Relaxed structures: Ag2InGaSe4

One point defect at a time was put into strained Ag2InGaSe4: Ga vacancy; Se-on-In antisite. The perfect cell has 32 atoms. Its lattice was held, and the atoms relaxed.

Ag2InGaSe4 (C2), under +2.4% of biaxial strain in the (110) plane, relaxed in PBEsol (VASP):
{"group": "C2", "cell": {"a": 8.263, "b": 11.802, "c": 5.987, "beta": 133.59}, "sites": [["Ag", "2a", 0, 0.0038, 0], ["Ag", "2b", 0, 0.7531, 0.5], ["Ga", "2b", 0, 0.2513, 0.5], ["In", "2a", 0, 0.5015, 0], ["Se", "4c", 0.2371, 0.3666, 0.9714], ["Se", "4c", 0.2381, 0.1286, 0.5006]]}

A neutral Ga vacancy in Ag2InGaSe4 (C2), under +2.4% of biaxial strain in the (110) plane, 32-atom cell, relaxed in PBEsol (VASP):
{"group": "C2", "cell": {"a": 18.658, "b": 11.802, "c": 8.672, "beta": 117.66}, "sites": [["Ag", "2a", 0, 0.6251, 0], ["Ag", "2b", 0, 0.1424, 0.5], ["Ag", "4c", 0.1202, 0.3781, 0.3769], ["Ag", "4c", 0.1292, 0.8796, 0.8873], ["Ag", "4c", 0.2387, 0.1206, 0.2377], ["Ga", "2b", 0, 0.6303, 0.5], ["Ga", "4c", 0.2481, 0.1239, 0.7475], ["In", "4c", 0.1186, 0.3754, 0.8626], ["In", "4c", 0.1262, 0.8786, 0.3638], ["Se", "4c", 0.0019, 0.7433, 0.7392], ["Se", "4c", 0.0021, 0.2401, 0.2375], ["Se", "4c", 0.1064, 0.0045, 0.1025], ["Se", "4c", 0.1221, 0.51, 0.6211], ["Se", "4c", 0.1283, 0.002, 0.6261], ["Se", "4c", 0.1322, 0.5008, 0.1322], ["Se", "4c", 0.2475, 0.2403, 0.5101], ["Se", "4c", 0.2477, 0.2411, 0.9841]]}

A neutral Se-on-In antisite in Ag2InGaSe4 (C2), under +2.4% of biaxial strain in the (110) plane, 32-atom cell, spin-polarized, relaxed in PBEsol (VASP):
32
Lattice="5.1352 6.9883 -0.0031 -7.3208 0.0024 -8.2616 -2.1892 6.9859 8.2616" pbc="T T T"
Se -3.511 2.73 -6.09
Se -7.242 2.669 -4.159
In -2.213 7.011 -4.103
Se -4.707 6.158 -3.963
Ag -4.751 3.526 -3.891
Ag -0.88 3.689 -2.102
Se -8.188 6.193 -2.094
Ga 1.487 6.888 -2.093
Ag -3.429 10.548 -2.051
Se -3.279 2.371 -2.036
Se -0.879 6.286 -1.951
Ga -5.88 7.077 -2.012
Se 2.646 6.114 -0.1
Se -4.838 6.183 -0.077
Ag -0.011 0.008 0
Se -4.339 3.189 0
Ag -2.521 7.234 -0.002
In -6.94 10.481 -0.002
Se 0.09 2.637 0.096
Se -2.211 9.759 0.074
Se -1.127 5.95 1.948
Ag -5.955 7.11 2.048
Se 1.893 9.41 2.033
Ga -3.375 10.486 2.008
Ga -0.994 3.512 2.09
Ag 1.352 6.726 2.099
Se -3.221 12.953 2.091
Ag 0.351 10.469 3.888
Se -2.148 9.641 3.96
In -2.217 7.006 4.099
Se 0.425 13.102 4.156
Se 1.481 9.523 6.087
